Relaxed structures: Ta2Nb4C3

In Ta2Nb4C3, every Ta atom was replaced by Ti, V, Cr or Zr. Each began in the structure of Ta2Nb4C3, and the atoms and the lattice relaxed within its symmetry.

Ta2Nb4C3 (P-3m1), relaxed in r2SCAN (VASP):
{"group": "P-3m1", "cell": {"a": 3.136, "c": 14.945}, "sites": [["C", "1b", 0, 0, 0.5], ["C", "2c", 0, 0, 0.1638], ["Nb", "2d", "1/3", "2/3", 0.2493], ["Nb", "2d", "1/3", "2/3", 0.5843], ["Ta", "2d", "1/3", "2/3", 0.9183]]}

Ti2Nb4C3 (P-3m1), relaxed in r2SCAN (VASP):
{"group": "P-3m1", "cell": {"a": 3.12, "c": 14.897}, "sites": [["C", "1b", 0, 0, 0.5], ["C", "2c", 0, 0, 0.162], ["Nb", "2d", "1/3", "2/3", 0.2471], ["Nb", "2d", "1/3", "2/3", 0.5849], ["Ti", "2d", "1/3", "2/3", 0.9159]]}

V2Nb4C3 (P-3m1), relaxed in r2SCAN (VASP):
{"group": "P-3m1", "cell": {"a": 3.076, "c": 14.499}, "sites": [["C", "1b", 0, 0, 0.5], ["C", "2c", 0, 0, 0.1491], ["Nb", "2d", "1/3", "2/3", 0.2395], ["Nb", "2d", "1/3", "2/3", 0.5883], ["V", "2d", "1/3", "2/3", 0.9237]]}

Cr2Nb4C3 (P-3m1), relaxed in r2SCAN (VASP):
{"group": "P-3m1", "cell": {"a": 3.069, "c": 14.176}, "sites": [["C", "1b", 0, 0, 0.5], ["C", "2c", 0, 0, 0.1409], ["Cr", "2d", "1/3", "2/3", 0.9258], ["Nb", "2d", "1/3", "2/3", 0.2325], ["Nb", "2d", "1/3", "2/3", 0.5899]]}

Zr2Nb4C3 (P-3m1), relaxed in r2SCAN (VASP):
{"group": "P-3m1", "cell": {"a": 3.196, "c": 15.463}, "sites": [["C", "1b", 0, 0, 0.5], ["C", "2c", 0, 0, 0.1804], ["Nb", "2d", "1/3", "2/3", 0.2584], ["Nb", "2d", "1/3", "2/3", 0.58], ["Zr", "2d", "1/3", "2/3", 0.9084]]}

Cr2Nb4C3 (P-3m1), held on the lattice of Ta2Nb4C3, spin-polarized, relaxed in PBE (VASP):
{"group": "P-3m1", "cell": {"a": 3.131, "c": 14.946}, "sites": [["C", "1b", 0, 0, 0.5], ["C", "2c", 0, 0, 0.1456], ["Cr", "2d", "1/3", "2/3", 0.919], ["Nb", "2d", "1/3", "2/3", 0.2318], ["Nb", "2d", "1/3", "2/3", 0.5855]]}

Cr2Nb4C3 (P-3m1), held on the lattice of Ta2Nb4C3, spin-polarized, relaxed in r2SCAN (VASP) (doubtful):
{"group": "P-3m1", "cell": {"a": 3.136, "c": 14.946}, "sites": [["C", "1b", 0, 0, 0.5], ["C", "2c", 0, 0, 0.1544], ["Cr", "2d", "1/3", "2/3", 0.9099], ["Nb", "2d", "1/3", "2/3", 0.243], ["Nb", "2d", "1/3", "2/3", 0.5854]]}
